Relaxed structures: TaNiGa

The crystal structure of TaNiGa was changed from F-43m to P-62m or Cmcm. The composition was held, and the atoms and the lattice relaxed within each structure's symmetry.

TaNiGa (F-43m), relaxed in PBEsol (VASP):
{"group": "F-43m", "cell": {"a": 5.676}, "sites": [["Ga", "4b", 0, 0, 0.5], ["Ni", "4c", 0.25, 0.25, 0.25], ["Ta", "4a", 0, 0, 0]]}

TaNiGa (F-43m), relaxed in vdW-DF3-opt1 (Quantum ESPRESSO):
{"group": "F-43m", "cell": {"a": 5.682}, "sites": [["Ga", "4b", 0, 0, 0.5], ["Ni", "4c", 0.25, 0.25, 0.25], ["Ta", "4a", 0, 0, 0]]}

TaNiGa (P-62m), relaxed in PBEsol (VASP):
{"group": "P-62m", "cell": {"a": 6.278, "c": 3.665}, "sites": [["Ga", "3g", 0, 0.7455, 0.5], ["Ni", "1a", 0, 0, 0], ["Ni", "2d", "1/3", "2/3", 0.5], ["Ta", "3f", 0, 0.4132, 0]]}

TaNiGa (P-62m), relaxed in vdW-DF3-opt1 (Quantum ESPRESSO):
{"group": "P-62m", "cell": {"a": 6.293, "c": 3.659}, "sites": [["Ga", "3g", 0, 0.7445, 0.5], ["Ni", "1a", 0, 0, 0], ["Ni", "2d", "1/3", "2/3", 0.5], ["Ta", "3f", 0, 0.4118, 0]]}

TaNiGa (Cmcm), relaxed in PBEsol (VASP):
{"group": "Cmcm", "cell": {"a": 3.948, "b": 10.947, "c": 3.88}, "sites": [["Ga", "4c", 0, 0.3973, 0.75], ["Ni", "4c", 0, 0.2567, 0.25], ["Ta", "4c", 0, 0.0938, 0.75]]}

TaNiGa (Cmcm), relaxed in vdW-DF3-opt1 (Quantum ESPRESSO):
{"group": "Cmcm", "cell": {"a": 3.954, "b": 11.006, "c": 3.868}, "sites": [["Ga", "4c", 0, 0.3975, 0.75], ["Ni", "4c", 0, 0.2577, 0.25], ["Ta", "4c", 0, 0.0937, 0.75]]}
